Relaxed structures: PdPb4

Films of PdPb4 with (110) faces were cut to different thicknesses. Each has the bulk's composition, and bare surfaces. The in-plane lattice was held at the bulk's, and all atoms relaxed.

The (110) surface of PdPb4 (Ccce), 5.9 Å film, relaxed in PBEsol (Quantum ESPRESSO):
10
Lattice="6.5619 0 0 0 6.9525 0 0 0 18.3248" pbc="T T F"
Pb 4.922 3.16 7.219
Pb 1.64 5.724 7.22
Pb 1.641 2.206 8.044
Pb 4.921 6.681 8.044
Pd 3.282 4.444 9.162
Pd 6.561 4.443 9.163
Pb 4.921 2.206 10.281
Pb 1.64 6.681 10.281
Pb 1.641 3.163 11.105
Pb 4.921 5.726 11.106

The (110) surface of PdPb4 (Ccce), 8.8 Å film, relaxed in PBEsol (Quantum ESPRESSO):
15
Lattice="6.5619 0 0 0 6.9525 0 0 0 21.2641" pbc="T T F"
Pb 1.84 0.252 6.791
Pb 5.258 0.309 7.684
Pb 5.593 3.599 7.879
Pd 3.374 5.226 8.062
Pb 2.123 2.81 8.609
Pb 1.148 5.984 9.582
Pb 4.541 1.804 10.629
Pd 0.148 3.635 10.632
Pb 4.541 5.467 10.635
Pb 1.148 1.287 11.682
Pb 2.123 4.461 12.655
Pd 3.374 2.045 13.202
Pb 5.593 3.672 13.385
Pb 5.258 0.009 13.58
Pb 1.84 0.066 14.474

The (110) surface of PdPb4 (Ccce), 11.8 Å film, relaxed in PBEsol (Quantum ESPRESSO):
20
Lattice="6.5619 0 0 0 6.9525 0 0 0 24.2034" pbc="T T F"
Pb 1.437 0.19 6.768
Pb 4.839 0.215 7.587
Pb 5.212 3.521 8.011
Pd 2.955 5.175 8.093
Pb 1.838 2.719 8.68
Pb 0.739 6.034 9.577
Pb 4.286 5.499 10.547
Pb 4.364 1.764 10.709
Pd 6.464 3.598 10.69
Pb 1.24 1.313 11.723
Pb 2.041 4.342 12.481
Pd 3.379 2.057 13.513
Pb 5.479 3.891 13.494
Pb 5.557 0.156 13.656
Pb 2.542 6.574 14.627
Pb 1.443 2.936 15.524
Pd 0.326 0.48 16.11
Pb 4.631 2.134 16.192
Pb 5.004 5.44 16.616
Pb 1.844 5.465 17.436
